Monoclinic AlB4N4As from first principles

This crystal was derived from AlB4N4P (Cm; itself made from BN by substitution) by replacing P by As.

We optimised the atoms and lattice with plane-wave rev-vdW-DF2 in VASP, keeping the symmetry.

Computing times, on virtual CPUs of a shared server
Method | k-points | One run
rev-vdW-DF2 (VASP) | 11×6×11 | 2 min on 4 CPUs
One run is the wall time to compute the 10-atom cell from scratch, at fixed geometry with those k-points, plus any analysis of its bands, orbitals and charges, which differs between methods.

A machine-learned potential finds that this structure, once disturbed, distorts and gains at least 22 meV per atom. The density of states is a broadened average over interpolated bands, and can be 20% or more from the value at the Fermi level itself.

The crystal is monoclinic (Cm). Its primitive cell in extended XYZ format, in Å:
10
Lattice="0 2.6696 0 -0.9553 0 5.3943 8.3296 -1.3348 -0.1089" pbc="T T T"
B 0.161 0 0.117
B 6.497 0 3.542
B 1.147 1.335 2.04
B 4.682 1.335 0.81
N 4.469 0 0.236
N 7.199 0 4.753
N 1.892 1.335 3.229
N 0.777 0 1.392
Al 2.853 0 3.85
As 5.091 1.335 2.865

Property | rev-vdW-DF2
Formation energy (eV/atom) | −0.608
Volume per atom (Å³) | 11.97
Density of states at E_F (states/eV per atom) | 0.11

It has no band gap in rev-vdW-DF2, and the states at the Fermi level are mainly B p and N p. Local-orbital LDA in the program CP2K has no result, as its relaxation didn't settle in 14 steps.